Tetragonal TiRu2Pt2Al3 from first principles

The starting structure is that of RuAl (Pm-3m), with 1/2 of the Ru replaced by Pt and 1/4 of the Al replaced by Ti in one ordered arrangement.

r2SCAN: meta-GGA DFT (our DFT code), gave the structure
HSE06: hybrid DFT (our DFT code), at the r2SCAN geometry
PBEsol: plane-wave DFT (our DFT code), relaxed for itself
PET-OMat-S: machine-learned potential, relaxed for itself

Computing times, on virtual CPUs of a shared AMD EPYC server
Method | k-points | One run
r2SCAN (our DFT code) | 11×11×3 | 60 s on 1 CPU
r2SCAN (VASP) | 11×11×3 | not given
PBEsol (our DFT code) | 11×11×3 | 40 s on 1 CPU
r2SCAN+SOC (our DFT code) | 11×11×3 | 2.5 min on 1 CPU
HSE06 (our DFT code) | 10×10×3 | 93 s on 4 CPUs
PET-OMat-S | n/a | under 1 s on 1 CPU
One run is the wall time to compute the 8-atom cell from scratch, at fixed geometry with those k-points, plus any analysis of its bands, orbitals and charges, which differs between methods.

HSE06 tends to make a metal's bands too wide and its moments too large, so a GGA is often nearer to measurement. The density of states is a broadened average over interpolated bands, and can be 20% or more from the value at the Fermi level itself.

The crystal is tetragonal (P4mm). Its primitive cell in extended XYZ format, in Å:
8
Lattice="3.0961 0 0 0 3.0961 0 0 0 11.767" pbc="T T T"
Al 0 0 11.727
Al 0 0 8.711
Al 0 0 5.973
Ti 0 0 3.057
Ru 1.548 1.548 7.366
Ru 1.548 1.548 4.403
Pt 1.548 1.548 10.291
Pt 1.548 1.548 1.423

At 0 K, PBEsol finds no imaginary vibration at the zone centre.

Property | r2SCAN | HSE06 | PBEsol | PET-OMat-S
Formation energy (eV/atom) | −0.951 | n/a | −0.872 | −0.867
Volume per atom (Å³) | 14.10 | n/a | 13.96 | 14.39
Bulk modulus (GPa) | n/a | n/a | 215 | 192
Density of states at E_F (states/eV per atom) | 0.28 | 0.22 | 0.32 | n/a
Shear modulus (GPa) | n/a | n/a | 96 | 87
Debye temperature from elasticity (K) | n/a | n/a | 414 | 396
Highest phonon at Γ (cm⁻¹) | n/a | n/a | 422 | 406

It has no band gap in r2SCAN, and the states at the Fermi level are mainly Ti d, Ru d and Pt d. It has none in HSE06 either.